Relaxed structures: HfMo2Si6

Films of HfMo2Si6 with (001) faces were cut to different thicknesses. Each has the bulk's composition, and bare surfaces. Indices refer to the conventional cell of the ordered crystal (C222). On the hexagonal axes of the simpler crystal in which Mo and Hf aren't told apart, (001) is of the type {0001}. The in-plane lattice was held at the bulk's, and all atoms relaxed.

HfMo2Si6 (C222), relaxed in PBEsol (GPAW):
{"group": "C222", "cell": {"a": 4.784, "b": 8.137, "c": 6.52}, "sites": [["Hf", "2c", 0, 0.5, 0.5], ["Mo", "4k", 0.25, 0.25, 0.8308], ["Si", "4h", 0, 0.1577, 0.5], ["Si", "8l", 0.2375, 0.085, 0.1628]]}

The (001) surface of HfMo2Si6 (C222), 6.5 Å film, relaxed in r2SCAN (VASP):
9
Lattice="4.7323 0.0042 0 -2.2982 4.1367 0 0 0 17.3894" pbc="T T F"
Si -0.108 1.343 6.465
Si 2.542 2.797 6.465
Mo 2.366 0.002 6.686
Si 3.649 0.641 8.695
Hf 1.217 2.07 8.695
Si -1.215 3.5 8.695
Mo -1.149 2.068 10.703
Si 1.226 0.559 10.925
Si 1.208 3.582 10.925

The (001) surface of HfMo2Si6 (C222), 6.5 Å film, relaxed in PBEsol (GPAW):
9
Lattice="4.7198 0.0005 0 -2.2954 4.124 0 0 0 17.3894" pbc="T T F"
Si -0.097 1.342 6.453
Si 2.521 2.782 6.453
Mo 2.36 0 6.679
Si 3.631 0.64 8.695
Hf 1.212 2.062 8.695
Si -1.207 3.484 8.695
Mo -1.148 2.062 10.71
Si 1.22 0.569 10.936
Si 1.204 3.556 10.936

The (001) surface of HfMo2Si6 (C222), 13.0 Å film, relaxed in r2SCAN (VASP):
18
Lattice="4.7323 0.0042 0 -2.2982 4.1367 0 0 0 23.9006" pbc="T T F"
Si -0.116 1.33 6.44
Si 2.55 2.811 6.44
Mo 2.366 0.002 6.704
Hf 1.217 2.07 8.64
Si 3.655 0.641 8.697
Si -1.221 3.5 8.697
Si 1.174 0.638 10.88
Mo -1.149 2.068 10.862
Si 1.26 3.503 10.88
Mo 2.366 0.002 13.038
Si -0.014 1.337 13.021
Si 2.448 2.804 13.021
Si 3.651 0.636 15.204
Si -1.217 3.505 15.204
Hf 1.217 2.07 15.261
Mo -1.149 2.068 17.197
Si 1.218 0.545 17.461
Si 1.216 3.596 17.461

The (001) surface of HfMo2Si6 (C222), 13.0 Å film, relaxed in PBEsol (GPAW):
18
Lattice="4.7198 0.0005 0 -2.2954 4.124 0 0 0 23.9006" pbc="T T F"
Si -0.105 1.329 6.421
Si 2.529 2.796 6.421
Mo 2.36 0 6.697
Hf 1.212 2.062 8.632
Si 3.638 0.646 8.698
Si -1.213 3.479 8.698
Si 1.176 0.644 10.88
Mo -1.148 2.062 10.865
Si 1.249 3.481 10.88
Mo 2.36 0 13.036
Si -0.01 1.34 13.021
Si 2.434 2.784 13.021
Si 3.63 0.632 15.202
Si -1.205 3.492 15.202
Hf 1.212 2.062 15.268
Mo -1.148 2.062 17.204
Si 1.212 0.555 17.48
Si 1.212 3.57 17.48

The (001) surface of HfMo2Si6 (C222), 19.5 Å film, relaxed in r2SCAN (VASP):
27
Lattice="4.7323 0.0042 0 -2.2982 4.1367 0 0 0 30.4119" pbc="T T F"
Si -0.114 1.331 6.435
Si 2.548 2.81 6.435
Mo 2.366 0.002 6.699
Hf 1.217 2.07 8.635
Si 3.656 0.642 8.689
Si -1.222 3.499 8.689
Si 1.182 0.634 10.873
Mo -1.149 2.068 10.859
Si 1.252 3.507 10.873
Si -0.019 1.322 13.007
Si 2.453 2.819 13.007
Mo 2.366 0.002 13.053
Si 3.638 0.648 15.206
Hf 1.217 2.07 15.206
Si -1.204 3.493 15.206
Si 1.164 0.627 17.405
Mo -1.149 2.068 17.358
Si 1.27 3.514 17.405
Si -0.021 1.341 19.539
Si 2.455 2.8 19.539
Mo 2.366 0.002 19.553
Si 3.651 0.634 21.723
Si -1.217 3.507 21.723
Hf 1.217 2.07 21.776
Mo -1.149 2.068 23.712
Si 1.219 0.548 23.976
Si 1.215 3.593 23.976

The (001) surface of HfMo2Si6 (C222), 19.5 Å film, relaxed in PBEsol (GPAW):
27
Lattice="4.7198 0.0005 0 -2.2954 4.124 0 0 0 30.4119" pbc="T T F"
Si -0.103 1.329 6.415
Si 2.527 2.795 6.415
Mo 2.36 0 6.692
Hf 1.212 2.062 8.627
Si 3.639 0.647 8.691
Si -1.214 3.477 8.691
Si 1.182 0.641 10.873
Mo -1.148 2.062 10.862
Si 1.242 3.484 10.873
Mo 2.36 0 13.05
Si -0.015 1.325 13.006
Si 2.44 2.8 13.006
Si 3.617 0.649 15.206
Hf 1.212 2.062 15.206
Si -1.192 3.476 15.206
Si 1.165 0.631 17.406
Mo -1.148 2.062 17.362
Si 1.26 3.493 17.406
Si -0.015 1.345 19.539
Si 2.439 2.78 19.539
Mo 2.36 0 19.55
Si 3.629 0.63 21.721
Si -1.204 3.494 21.721
Hf 1.212 2.062 21.785
Mo -1.148 2.062 23.72
Si 1.211 0.557 23.997
Si 1.213 3.568 23.997
